Relaxed structures: PbV2SnO6

In PbV2SnO6, every V atom was replaced by Al or Fe. Each began in the structure of PbV2SnO6, and the atoms and the lattice relaxed within its symmetry.

PbV2SnO6 (Fm-3m), spin-polarized, unstable to distortion according to a learned potential, relaxed in PBEsol (GPAW):
{"group": "Fm-3m", "cell": {"a": 7.687}, "sites": [["O", "24d", 0, 0.25, 0.25], ["Pb", "4a", 0, 0, 0], ["Sn", "4b", 0, 0, 0.5], ["V", "8c", 0.25, 0.25, 0.25]]}

PbFe2SnO6 (Fm-3m), spin-polarized, unstable to distortion according to a learned potential, relaxed in PBEsol (GPAW):
{"group": "Fm-3m", "cell": {"a": 7.626}, "sites": [["Fe", "8c", 0.25, 0.25, 0.25], ["O", "24d", 0, 0.25, 0.25], ["Pb", "4a", 0, 0, 0], ["Sn", "4b", 0, 0, 0.5]]}

PbAl2SnO6 (Fm-3m), held on the lattice of PbV2SnO6, relaxed in PBEsol (GPAW):
{"group": "Fm-3m", "cell": {"a": 7.687}, "sites": [["Al", "8c", 0.25, 0.25, 0.25], ["O", "24d", 0, 0.25, 0.25], ["Pb", "4a", 0, 0, 0], ["Sn", "4b", 0, 0, 0.5]]}
